Relaxed structures: MgCuSb

In MgCuSb, every Mg atom was replaced by Sr or Cd. Each began in the structure of MgCuSb, and the atoms and the lattice relaxed within its symmetry.

MgCuSb (F-43m), relaxed in PBE (VASP):
{"group": "F-43m", "cell": {"a": 6.252}, "sites": [["Cu", "4c", 0.25, 0.25, 0.25], ["Mg", "4b", 0, 0, 0.5], ["Sb", "4a", 0, 0, 0]]}

CdCuSb (F-43m), relaxed in PBE (VASP):
{"group": "F-43m", "cell": {"a": 6.388}, "sites": [["Cd", "4b", 0, 0, 0.5], ["Cu", "4c", 0.25, 0.25, 0.25], ["Sb", "4a", 0, 0, 0]]}

CdCuSb (F-43m), held on the lattice of MgCuSb, relaxed in PBE (VASP):
{"group": "F-43m", "cell": {"a": 6.252}, "sites": [["Cd", "4b", 0, 0, 0.5], ["Cu", "4c", 0.25, 0.25, 0.25], ["Sb", "4a", 0, 0, 0]]}
